Crystal record: InLi3O2 (Cmme)

This crystal was built from InCu3O2 (Cmme; itself made from Cu2O by substitution) by replacing Cu by Li.

How was it computed?
We optimised the atoms and lattice with plane-wave PBEsol in VASP, keeping the symmetry. For comparison we relaxed it with the machine-learned potential SevenNet-0.

Computing times, on virtual CPUs of a shared server
Method | k-points | One run
PBEsol (VASP) | 8×8×3 | 2.5 min on 1 CPU
SevenNet-0 | n/a | under 1 s on 1 CPU
One run is the wall time to compute the 12-atom cell from scratch, at fixed geometry with those k-points, plus any analysis of its bands, orbitals and charges, which differs between methods.

The cell's proportions changed by 60% as it relaxed. A machine-learned potential finds that this structure, once disturbed, distorts and gains at least 124 meV per atom. The density of states is a broadened average over interpolated bands, and can be 20% or more from the value at the Fermi level itself.

Where are the atoms?
{"space_group": "Cmme (No. 67)", "abc_angstrom": [5.923, 7.515, 7.455], "angles": [90, 90, 90], "sites": [["O", "4g", 0, 0.75, 0.1555], ["O", "4g", 0, 0.25, 0.461], ["Li", "8n", 0.2763, 0.25, 0.3301], ["Li", "4d", 0, 0, 0.5], ["In", "4c", 0, 0, 0]]}

What is known of its stability?
At 0 K, SevenNet-0 finds it unstable, with imaginary vibration at the zone centre (down to 110i cm⁻¹).

What does the calculation predict?
Method | Formation energy (eV/atom) | Volume per atom (Å³) | Density of states within 0.4 eV of E_F (states/eV per atom)
PBEsol | −1.295 | 13.83 | 0.16
SevenNet-0 | −1.310 | 14.44 | n/a

It has no band gap in PBEsol.